Computed properties of Hf4SSe5Te2 (Pm)

Hf4SSe5Te2 was modelled from Mo4SSe5Te2 (Pm; itself made from Mo2Se3Te by substitution) by replacing Mo by Hf.

How was it computed?
PBE+D3(BJ): plane-wave DFT (VASP), gave the structure
r2SCAN+rVV10: meta-GGA DFT (VASP), at the PBE+D3(BJ) geometry

Computing times, on virtual CPUs of a shared server
Method | k-points | One run
PBE+D3(BJ) (VASP) | 5×9×2 | 3 min on 2 CPUs
r2SCAN+rVV10 (VASP) | 5×9×2 | 5.5 min on 4 CPUs
One run is the wall time to compute the 12-atom cell from scratch, at fixed geometry with those k-points, plus any analysis of its bands, orbitals and charges, which differs between methods.

The density of states is a broadened average over interpolated bands, and can be 20% or more from the value at the Fermi level itself. The formation energy's elemental references include the S8 molecule.

Where are the atoms?
The crystal is monoclinic (Pm). Its primitive cell in extended XYZ format, in Å:
12
Lattice="0 0.0034 -6.3228 3.655 0 0 0 -12.9992 0.0051" pbc="T T T"
S 1.827 -8.079 -3.156
Se 1.827 -1.653 -5.265
Se 1.827 -4.997 -5.277
Se 0 -7.911 -6.312
Se 0 -1.668 -2.115
Se 0 -5.016 -2.11
Hf 0 -3.314 -0.003
Hf 1.827 -9.507 -5.24
Hf 1.827 -3.357 -3.164
Hf 0 -9.475 -2.124
Te 0 -11.482 0.004
Te 1.827 -11.517 -3.142

What does the calculation predict?
Property | Method and value
Formation energy (eV/atom) | PBE+D3(BJ) gives −1.081
Volume per atom (Å³) | PBE+D3(BJ) gives 25.03
Density of states within 0.4 eV of E_F (states/eV per atom) | PBE+D3(BJ) gives 0.39, r2SCAN+rVV10 gives 0.29

It has no band gap in PBE+D3(BJ), and the states at the Fermi level are mainly Hf d and Te p.